Relaxed structures: Ag2CO3

The amount of As in Ag2CO3 was varied, by putting it in place of one C atom in cells of 36 and 24 atoms. In each cell the atoms and the lattice relaxed.

As substituting for C in Ag2CO3 (P21/m), 16.7% As, relaxed in r2SCAN:
36
Lattice="-3.3953 0 4.9611 6.1598 0 4.8374 0 9.93 0" pbc="T T T"
O 0.007 2.483 0.174
Ag 0.648 5.533 0.842
Ag 0.648 9.362 0.842
C 0.497 2.483 1.365
O 0.748 1.369 1.962
O 0.748 3.596 1.962
O 2.224 6.043 2.607
O 2.224 8.852 2.607
O -1.052 6.328 2.898
O -1.052 8.567 2.898
C -0.638 7.448 3.264
As 2.136 7.448 3.51
Ag 2.159 0.854 3.908
Ag 2.159 4.111 3.908
Ag -0.833 0.687 3.979
Ag -0.833 4.278 3.979
O 0.412 7.448 4.2
O 3.004 7.448 4.952
O -0.111 2.483 5.124
O 3.049 2.483 5.232
Ag 3.586 5.514 5.909
Ag 3.586 9.381 5.909
Ag 0.634 5.683 5.973
Ag 0.634 9.212 5.973
C 0.31 2.483 6.355
C 3.539 2.483 6.426
O 0.51 1.37 6.957
O 3.784 1.369 7.026
O 0.51 3.595 6.957
O 3.784 3.596 7.026
O 1.951 6.333 7.935
O 1.951 8.562 7.935
C 2.245 7.448 8.5
Ag 1.874 0.759 8.81
Ag 1.874 4.206 8.81
O 2.843 7.448 9.656

As substituting for C in Ag2CO3 (P21/m), 16.7% As, relaxed in PBEsol:
36
Lattice="-3.4245 0 4.9976 6.0448 0 4.7581 0 9.8577 0" pbc="T T T"
Ag 0.645 5.491 0.831
Ag 0.645 9.295 0.831
C 0.423 2.464 1.344
O 0.696 1.349 1.935
O 0.696 3.58 1.935
O 2.199 5.981 2.563
O 2.199 8.805 2.563
O -1.074 6.272 2.953
O -1.074 8.515 2.953
C -0.652 7.393 3.331
As 2.141 7.393 3.491
Ag 2.108 0.814 3.875
Ag 2.108 4.115 3.875
Ag -0.848 0.649 3.994
Ag -0.848 4.28 3.994
O 0.399 7.393 4.256
O 5.927 2.464 4.927
O -3.286 7.393 4.85
O 3.057 7.393 4.927
O -0.305 2.464 5.11
O 2.822 2.464 5.2
Ag 3.53 5.46 5.85
Ag 3.53 9.326 5.85
Ag 0.608 5.627 5.943
Ag 0.608 9.16 5.943
C 0.173 2.464 6.327
C 3.371 2.464 6.376
O 0.395 1.349 6.923
O 0.395 3.58 6.923
O 3.641 1.349 6.97
O 3.641 3.579 6.97
O 1.847 6.276 7.889
O 1.847 8.51 7.889
C 2.146 7.393 8.455
Ag 1.728 0.726 8.779
Ag 1.728 4.203 8.779

As substituting for C in Ag2CO3 (P21/m), 25% As, relaxed in r2SCAN:
24
Lattice="-2.9939 0 -4.9027 3.3167 0 -4.9273 0 -10.1281 0" pbc="T T T"
O 0.451 -7.596 -9.607
C 0.851 -7.596 -8.383
O 1.057 -8.709 -7.771
O 1.057 -6.483 -7.771
O -0.711 -3.654 -6.838
O -0.711 -1.41 -6.838
C -0.3 -2.532 -6.472
As 2.464 -2.532 -6.273
Ag 2.484 -9.272 -5.923
Ag 2.484 -5.92 -5.923
Ag -0.6 -9.339 -5.849
Ag -0.6 -5.854 -5.849
O 0.752 -2.532 -5.53
O -2.928 -2.532 -4.834
O 0.291 -7.596 -4.631
Ag -2.377 -4.54 -3.968
Ag -2.377 -0.524 -3.968
Ag 0.919 -4.457 -3.912
Ag 0.919 -0.607 -3.912
C 0.737 -7.596 -3.415
O 0.957 -8.711 -2.811
O 0.957 -6.481 -2.811
O -0.79 -3.942 -2.251
O -0.79 -1.122 -2.251

As substituting for C in Ag2CO3 (P21/m), 25% As, relaxed in PBEsol:
24
Lattice="-2.8999 0 -4.8617 3.3384 0 -4.9629 0 -10.0564 0" pbc="T T T"
O 0.373 -7.542 -9.571
C 0.859 -7.542 -8.371
O 1.101 -8.658 -7.77
O 1.101 -6.427 -7.77
O -0.599 -3.638 -6.832
O -0.599 -1.39 -6.832
C -0.19 -2.514 -6.444
Ag 2.566 -9.241 -5.957
Ag 2.566 -5.843 -5.957
Ag -0.511 -9.323 -5.842
Ag -0.511 -5.762 -5.842
O 0.838 -2.514 -5.488
O -2.7 -2.514 -4.762
O 0.177 -7.542 -4.644
Ag -2.254 -4.515 -3.928
Ag 1.003 -4.43 -3.939
Ag 1.003 -0.599 -3.939
Ag -2.254 -0.514 -3.928
C 0.69 -7.542 -3.448
O 0.936 -8.659 -2.851
O 0.936 -6.425 -2.851
O -0.707 -3.936 -2.238
O -0.707 -1.092 -2.238
As -0.756 -2.514 -1.314

As substituting for C in Ag2CO3 (P21/m), 25% As, relaxed in HSE06:
24
Lattice="-3.041 0 -4.8796 3.5711 0 -5.0275 0 -10.1517 0" pbc="T T T"
O 0.554 -2.538 -9.844
O 0.562 -7.614 -9.685
C 1.007 -7.614 -8.484
O 1.231 -8.722 -7.882
O 1.231 -6.505 -7.882
O -0.547 -3.654 -6.846
O -0.547 -1.422 -6.846
C -0.112 -2.538 -6.511
As 2.675 -2.538 -6.364
Ag 2.718 -9.277 -6.07
Ag 2.718 -5.95 -6.07
Ag -0.469 -9.338 -5.907
Ag -0.469 -5.89 -5.907
O 0.983 -2.538 -5.639
O 0.343 -7.614 -4.639
Ag -2.42 -4.541 -3.951
Ag -2.42 -0.535 -3.951
Ag 1.021 -4.429 -3.858
Ag 1.021 -0.647 -3.858
C 0.83 -7.614 -3.446
O 1.067 -8.723 -2.851
O 1.067 -6.504 -2.851
O -0.792 -3.939 -2.24
O -0.792 -1.137 -2.24
